Relaxed structures: Ca2Pd3Ge

The amount of Zr in Ca2Pd3Ge was varied, by putting it in place of one Ca atom in cells of 24 and 12 atoms. In each cell the atoms and the lattice relaxed.

Ca2Pd3Ge (R-3m), relaxed in r2SCAN (VASP):
{"group": "R-3m", "cell": {"a": 5.621, "c": 12.333}, "sites": [["Ca", "6c", 0, 0, 0.1282], ["Ge", "3b", 0, 0, 0.5], ["Pd", "9e", 0, 0.5, 0]]}

Zr substituting for Ca in Ca2Pd3Ge (R-3m), 12.5% Zr, relaxed in r2SCAN (VASP):
{"group": "R3m", "cell": {"a": 11.164, "c": 12.348}, "sites": [["Ca", "3a", 0, 0, 0.8736], ["Ca", "9b", 0.001, 0.5005, 0.1285], ["Ca", "9b", 0.1678, 0.3357, 0.2074], ["Ge", "3a", 0, 0, 0.4979], ["Ge", "9b", 0.1687, 0.3374, 0.8319], ["Pd", "9b", 0.0839, 0.1678, 0.6667], ["Pd", "9b", 0.1651, 0.0826, 0.3261], ["Pd", "18c", 0.0018, 0.2463, 0.0027], ["Zr", "3a", 0, 0, 0.1302]]}

Zr substituting for Ca in Ca2Pd3Ge (R-3m), 12.5% Zr, relaxed in PBEsol (VASP):
{"group": "R3m", "cell": {"a": 11.05, "c": 12.27}, "sites": [["Ca", "3a", 0, 0, 0.8729], ["Ca", "9b", 0.0011, 0.5005, 0.1277], ["Ca", "9b", 0.1677, 0.3354, 0.2081], ["Ge", "3a", 0, 0, 0.4982], ["Ge", "9b", 0.1686, 0.3372, 0.8325], ["Pd", "9b", 0.084, 0.1679, 0.6666], ["Pd", "9b", 0.1651, 0.0825, 0.3268], ["Pd", "18c", 0.0017, 0.2461, 0.0027], ["Zr", "3a", 0, 0, 0.1278]]}

Zr substituting for Ca in Ca2Pd3Ge (R-3m), 25% Zr, relaxed in r2SCAN (VASP):
12
Lattice="-5.5308 0 0 -2.7654 -4.7898 0 2.7654 -1.5966 8.2673" pbc="T T T"
Pd -5.531 -4.772 0.092
Pd -4.163 -2.404 0.092
Pd -1.368 -2.404 0.092
Ca -2.765 -4.79 1.508
Ge -2.765 -1.597 2.072
Zr -5.531 -3.193 2.595
Pd -2.765 -3.213 4.05
Pd -4.165 -0.788 4.05
Pd -1.365 -0.788 4.05
Ca 0 -3.193 5.729
Ge -2.765 -4.79 6.241
Ca -2.765 -1.597 6.63

Zr substituting for Ca in Ca2Pd3Ge (R-3m), 25% Zr, relaxed in PBEsol (VASP):
12
Lattice="-5.4746 0 0 -2.7373 -4.7412 0 2.7373 -1.5804 8.2164" pbc="T T T"
Pd -5.475 -4.724 0.082
Pd -4.121 -2.379 0.082
Pd -1.353 -2.379 0.082
Ca -2.737 -4.741 1.494
Ge -2.737 -1.58 2.053
Zr -5.475 -3.161 2.595
Pd -2.737 -3.179 4.03
Pd -4.122 -0.781 4.03
Pd -1.353 -0.781 4.03
Ca 0 -3.161 5.698
Ge -2.737 -4.741 6.189
Ca -2.737 -1.58 6.607
